Relaxed structures: ZrNi2Cu3

In ZrNi2Cu3, a fraction x of the Zr atoms was replaced by Hf. Every composition used one cell of 12 atoms with 2 of these sites, and the atoms and the lattice relaxed.

ZrNi2Cu3 (Cmmm), relaxed in vdW-DF2 (VASP):
{"group": "Cmmm", "cell": {"a": 4.889, "b": 8.465, "c": 4.227}, "sites": [["Cu", "2c", 0, 0.5, 0.5], ["Cu", "4f", 0.25, 0.25, 0.5], ["Ni", "4i", 0, 0.3333, 0], ["Zr", "2a", 0, 0, 0]]}

ZrNi2Cu3 (Cmmm), relaxed in HSE06 (our DFT code):
{"group": "Cmmm", "cell": {"a": 4.746, "b": 8.217, "c": 4.094}, "sites": [["Cu", "2c", 0, 0.5, 0.5], ["Cu", "4f", 0.25, 0.25, 0.5], ["Ni", "4i", 0, 0.3333, 0], ["Zr", "2a", 0, 0, 0]]}

HfZrNi4Cu6 (Immm), relaxed in vdW-DF2 (VASP):
{"group": "Immm", "cell": {"a": 4.877, "b": 8.442, "c": 8.445}, "sites": [["Cu", "4j", 0, 0.5, 0.2493], ["Cu", "8k", 0.25, 0.25, 0.25], ["Hf", "2a", 0, 0, 0], ["Ni", "4g", 0, 0.331, 0], ["Ni", "4h", 0, 0.3355, 0.5], ["Zr", "2c", 0, 0, 0.5]]}

HfZrNi4Cu6 (Immm), relaxed in HSE06 (our DFT code):
{"group": "Immm", "cell": {"a": 4.742, "b": 8.176, "c": 8.207}, "sites": [["Cu", "4h", 0, 0.2502, 0.5], ["Cu", "8k", 0.25, 0.25, 0.25], ["Hf", "2a", 0, 0, 0], ["Ni", "4i", 0, 0, 0.3324], ["Ni", "4j", 0, 0.5, 0.3341], ["Zr", "2d", 0, 0.5, 0]]}

HfNi2Cu3 (Cmmm), relaxed in r2SCAN (our DFT code):
{"group": "Cmmm", "cell": {"a": 4.713, "b": 8.166, "c": 4.032}, "sites": [["Cu", "2c", 0, 0.5, 0.5], ["Cu", "4f", 0.25, 0.25, 0.5], ["Hf", "2a", 0, 0, 0], ["Ni", "4i", 0, 0.3333, 0]]}

HfNi2Cu3 (Cmmm), relaxed in PBEsol (our DFT code):
{"group": "Cmmm", "cell": {"a": 4.697, "b": 8.139, "c": 4.016}, "sites": [["Cu", "2c", 0, 0.5, 0.5], ["Cu", "4f", 0.25, 0.25, 0.5], ["Hf", "2a", 0, 0, 0], ["Ni", "4i", 0, 0.3333, 0]]}

HfNi2Cu3 (started in Cmmm), relaxed in vdW-DF2 (VASP):
{"group": "P6/mmm", "cell": {"a": 4.861, "c": 4.22}, "sites": [["Cu", "3g", 0, 0.5, 0.5], ["Hf", "1a", 0, 0, 0], ["Ni", "2c", "1/3", "2/3", 0]]}

HfNi2Cu3 (started in Cmmm), relaxed in HSE06 (our DFT code):
{"group": "P6/mmm", "cell": {"a": 4.734, "c": 4.083}, "sites": [["Cu", "3g", 0, 0.5, 0.5], ["Hf", "1a", 0, 0, 0], ["Ni", "2c", "1/3", "2/3", 0]]}
